Relaxed structures: Mo2SSeTe2

In Mo2SSeTe2, every Mo atom was replaced by Ti or Re. Each began in the structure of Mo2SSeTe2, and the atoms and the lattice relaxed within its symmetry.

Re2SSeTe2 (R3m), unstable to distortion according to a learned potential, relaxed in rVV10:
{"group": "R3m", "cell": {"a": 3.396, "c": 40.459}, "sites": [["Re", "3a", 0, 0, 0.3402], ["Re", "3a", 0, 0, 0.8348], ["S", "3a", 0, 0, 0.7078], ["Se", "3a", 0, 0, 0.2079], ["Te", "3a", 0, 0, 0.1194], ["Te", "3a", 0, 0, 0.6235]]}

Ti2SSeTe2 (R3m), held on the lattice of Mo2SSeTe2, relaxed in r2SCAN+D3(BJ):
{"group": "R3m", "cell": {"a": 3.385, "c": 39.764}, "sites": [["S", "3a", 0, 0, 0.7068], ["Se", "3a", 0, 0, 0.2081], ["Te", "3a", 0, 0, 0.12], ["Te", "3a", 0, 0, 0.6234], ["Ti", "3a", 0, 0, 0.3394], ["Ti", "3a", 0, 0, 0.836]]}
